Relaxed structures: Y5SbBi4

In Y5SbBi4, every Y atom was replaced by Sc, La or Lu. Each began in the structure of Y5SbBi4, and the atoms and the lattice relaxed within its symmetry.

Y5SbBi4 (I4/m), relaxed in PBEsol (VASP):
{"group": "I4/m", "cell": {"a": 9.823, "c": 6.211}, "sites": [["Bi", "8h", 0.0986, 0.6994, 0], ["Sb", "2b", 0, 0, 0.5], ["Y", "2a", 0, 0, 0], ["Y", "8h", 0.0994, 0.7038, 0.5]]}

Y5SbBi4 (I4/m), relaxed in vdW-DF3-opt1 (Quantum ESPRESSO):
{"group": "I4/m", "cell": {"a": 9.843, "c": 6.224}, "sites": [["Bi", "8h", 0.0987, 0.6994, 0], ["Sb", "2b", 0, 0, 0.5], ["Y", "2a", 0, 0, 0], ["Y", "8h", 0.0993, 0.7037, 0.5]]}

Sc5SbBi4 (I4/m), relaxed in PBEsol (VASP):
{"group": "I4/m", "cell": {"a": 9.352, "c": 5.912}, "sites": [["Bi", "8h", 0.0982, 0.699, 0], ["Sb", "2b", 0, 0, 0.5], ["Sc", "2a", 0, 0, 0], ["Sc", "8h", 0.0996, 0.7049, 0.5]]}

La5SbBi4 (I4/m), relaxed in PBEsol (VASP):
{"group": "I4/m", "cell": {"a": 10.329, "c": 6.531}, "sites": [["Bi", "8h", 0.099, 0.6997, 0], ["La", "2a", 0, 0, 0], ["La", "8h", 0.0992, 0.7029, 0.5], ["Sb", "2b", 0, 0, 0.5]]}

La5SbBi4 (I4/m), relaxed in vdW-DF3-opt1 (Quantum ESPRESSO):
{"group": "I4/m", "cell": {"a": 10.362, "c": 6.552}, "sites": [["Bi", "8h", 0.0991, 0.6997, 0], ["La", "2a", 0, 0, 0], ["La", "8h", 0.0992, 0.7029, 0.5], ["Sb", "2b", 0, 0, 0.5]]}

Lu5SbBi4 (I4/m), relaxed in PBEsol (VASP):
{"group": "I4/m", "cell": {"a": 9.657, "c": 6.105}, "sites": [["Bi", "8h", 0.0983, 0.6992, 0], ["Lu", "2a", 0, 0, 0], ["Lu", "8h", 0.0995, 0.7045, 0.5], ["Sb", "2b", 0, 0, 0.5]]}

Lu5SbBi4 (I4/m), held on the lattice of Y5SbBi4, relaxed in r2SCAN (VASP):
{"group": "I4/m", "cell": {"a": 9.959, "c": 6.297}, "sites": [["Bi", "8h", 0.099, 0.6999, 0], ["Lu", "2a", 0, 0, 0], ["Lu", "8h", 0.0986, 0.7036, 0.5], ["Sb", "2b", 0, 0, 0.5]]}

Lu5SbBi4 (I4/m), held on the lattice of Y5SbBi4, relaxed in PBEsol (VASP):
{"group": "I4/m", "cell": {"a": 9.823, "c": 6.211}, "sites": [["Bi", "8h", 0.0984, 0.6993, 0], ["Lu", "2a", 0, 0, 0], ["Lu", "8h", 0.0993, 0.7046, 0.5], ["Sb", "2b", 0, 0, 0.5]]}
